Relaxed structures: Ni3Cu

One point defect at a time was put into Ni3Cu: Ni vacancy (site 2 of 3); Ni vacancy (site 3 of 3); B interstitial. The perfect cell has 32 atoms. Its lattice was held, and the atoms relaxed.

Ni3Cu (I4/mmm), spin-polarized, relaxed in r2SCAN:
{"group": "I4/mmm", "cell": {"a": 3.497, "c": 13.989}, "sites": [["Cu", "4e", 0, 0, 0.3751], ["Ni", "4c", 0, 0.5, 0], ["Ni", "4d", 0, 0.5, 0.25], ["Ni", "4e", 0, 0, 0.1255]]}

A neutral Ni vacancy (site 2 of 3) in Ni3Cu (I4/mmm), 32-atom cell, spin-polarized, relaxed in r2SCAN:
{"group": "C2", "cell": {"a": 9.892, "b": 9.892, "c": 7.419, "beta": 109.47}, "sites": [["Cu", "4c", 0.0609, 0.2531, 0.2551], ["Cu", "4c", 0.062, 0.7503, 0.2493], ["Cu", "4c", 0.1833, 0.4969, 0.7451], ["Cu", "4c", 0.1874, 0.9996, 0.7504], ["Ni", "2b", 0, 0.1256, 0.5], ["Ni", "2b", 0, 0.6245, 0.5], ["Ni", "2b", 0, 0.875, 0.5], ["Ni", "4c", 0.0635, 0.5007, 0.2525], ["Ni", "4c", 0.0636, 0.0013, 0.2505], ["Ni", "4c", 0.1241, 0.3746, 0.9988], ["Ni", "4c", 0.1248, 0.1256, 0.001], ["Ni", "4c", 0.1254, 0.6243, 0], ["Ni", "4c", 0.1257, 0.8755, 0.0006], ["Ni", "4c", 0.1872, 0.2494, 0.7472], ["Ni", "4c", 0.1885, 0.7487, 0.7499], ["Ni", "4c", 0.2496, 0.375, 0.5002], ["Ni", "4c", 0.2499, 0.125, 0.4996]]}

A neutral Ni vacancy (site 2 of 3) in Ni3Cu (I4/mmm), 32-atom cell, spin-polarized, relaxed in PBEsol:
{"group": "C2", "cell": {"a": 9.859, "b": 9.859, "c": 7.39, "beta": 109.48}, "sites": [["Cu", "4c", 0.061, 0.2529, 0.255], ["Cu", "4c", 0.0623, 0.7502, 0.2494], ["Cu", "4c", 0.1835, 0.4971, 0.745], ["Cu", "4c", 0.1875, 0.9998, 0.7504], ["Ni", "2b", 0, 0.1255, 0.5], ["Ni", "2b", 0, 0.6245, 0.5], ["Ni", "2b", 0, 0.8751, 0.5], ["Ni", "4c", 0.0632, 0.5004, 0.2525], ["Ni", "4c", 0.0635, 0.0011, 0.25], ["Ni", "4c", 0.1241, 0.3746, 0.9988], ["Ni", "4c", 0.1248, 0.1257, 0.0007], ["Ni", "4c", 0.1253, 0.6243, 0.9997], ["Ni", "4c", 0.1258, 0.8754, 0.0006], ["Ni", "4c", 0.1869, 0.2497, 0.7472], ["Ni", "4c", 0.1885, 0.7488, 0.7502], ["Ni", "4c", 0.2494, 0.375, 0.4999], ["Ni", "4c", 0.2499, 0.125, 0.4996]]}

A neutral Ni vacancy (site 3 of 3) in Ni3Cu (I4/mmm), 32-atom cell, spin-polarized, relaxed in r2SCAN:
31
Lattice="0 -6.9947 0 6.9947 0 0 -1.7487 -1.7487 6.9944" pbc="T T T"
Ni 1.749 -6.994 0.016
Ni 5.246 -6.993 0.016
Ni 0.001 -5.246 0.016
Ni 0.002 -1.749 0.016
Cu 5.206 -5.206 1.747
Cu 1.788 -1.789 1.747
Cu 5.207 -1.787 1.745
Ni 0.001 -6.993 1.752
Ni 3.496 -6.993 1.757
Cu 1.788 -5.207 1.751
Ni 0.001 -3.499 1.757
Ni 1.752 -6.998 3.485
Ni 5.242 -6.996 3.48
Ni -0.003 -5.242 3.485
Ni 3.5 -5.234 3.502
Ni 1.761 -3.494 3.502
Ni 5.233 -3.495 3.497
Ni -0.002 -1.752 3.48
Ni 3.5 -1.762 3.497
Cu -0.003 -6.998 5.24
Cu 3.5 -6.997 5.246
Ni 1.749 -5.246 5.245
Ni 5.245 -5.245 5.243
Cu -0.002 -3.495 5.246
Ni 1.75 -1.75 5.243
Ni 5.245 -1.75 5.24
Cu 3.499 -3.495 5.25
Ni 1.747 -6.987 6.99
Ni 0.008 -5.248 6.99
Ni 3.49 -5.247 6.991
Ni 1.748 -3.504 6.991

A neutral Ni vacancy (site 3 of 3) in Ni3Cu (I4/mmm), 32-atom cell, spin-polarized, relaxed in PBEsol:
31
Lattice="0 -6.9713 0 6.9713 0 0 -1.7428 -1.7428 6.9668" pbc="T T T"
Ni 1.745 -6.969 0.016
Ni 5.226 -6.97 0.015
Ni 0.002 -5.226 0.016
Ni 0.002 -1.745 0.015
Ni 0.001 -6.971 1.742
Ni 3.485 -6.971 1.744
Cu 1.782 -5.189 1.746
Cu 5.189 -5.19 1.741
Ni 0.001 -3.487 1.744
Cu 1.782 -1.782 1.741
Cu 5.19 -1.781 1.737
Ni 1.745 -6.975 3.473
Ni 5.226 -6.974 3.467
Ni -0.004 -5.226 3.473
Ni 3.489 -5.217 3.488
Ni 1.755 -3.482 3.488
Ni 5.216 -3.483 3.482
Ni 3.489 -1.755 3.482
Ni -0.002 -1.745 3.467
Cu -0.003 -6.974 5.221
Cu 3.488 -6.975 5.224
Ni 1.743 -5.228 5.224
Ni 5.228 -5.228 5.225
Cu -0.003 -3.483 5.224
Cu 3.489 -3.482 5.229
Ni 1.743 -1.743 5.225
Ni 5.228 -1.743 5.225
Ni 1.741 -6.959 6.963
Ni 0.012 -5.23 6.963
Ni 3.474 -5.23 6.962
Ni 1.741 -3.497 6.962

A neutral B interstitial in Ni3Cu (I4/mmm), 32-atom cell, spin-polarized, relaxed in r2SCAN:
{"group": "C2/m", "cell": {"a": 9.892, "b": 9.892, "c": 7.419, "beta": 109.47}, "sites": [["B", "2a", 0, 0, 0], ["Cu", "4i", 0.1867, 0.5, 0.7487], ["Cu", "4i", 0.1874, 0, 0.7478], ["Cu", "8j", 0.0625, 0.2504, 0.2502], ["Ni", "4h", 0, 0.1275, 0.5], ["Ni", "4h", 0, 0.3757, 0.5], ["Ni", "4i", 0.0625, 0.5, 0.2514], ["Ni", "4i", 0.0676, 0, 0.2682], ["Ni", "8j", 0.1225, 0.3779, 0.0004], ["Ni", "8j", 0.135, 0.1347, 0.9996], ["Ni", "8j", 0.1862, 0.2505, 0.7445], ["Ni", "8j", 0.2478, 0.3741, 0.4974]]}

A neutral B interstitial in Ni3Cu (I4/mmm), 32-atom cell, spin-polarized, relaxed in PBEsol:
{"group": "C2/m", "cell": {"a": 9.859, "b": 9.859, "c": 7.39, "beta": 109.48}, "sites": [["B", "2a", 0, 0, 0], ["Cu", "4i", 0.1867, 0.5, 0.7491], ["Cu", "4i", 0.1874, 0, 0.7477], ["Cu", "8j", 0.0624, 0.2505, 0.25], ["Ni", "4h", 0, 0.1278, 0.5], ["Ni", "4h", 0, 0.3759, 0.5], ["Ni", "4i", 0.0624, 0.5, 0.2515], ["Ni", "4i", 0.0677, 0, 0.2686], ["Ni", "8j", 0.1225, 0.3779, 0.0005], ["Ni", "8j", 0.1351, 0.1349, 0.9995], ["Ni", "8j", 0.1862, 0.2505, 0.7446], ["Ni", "8j", 0.2476, 0.3741, 0.4976]]}
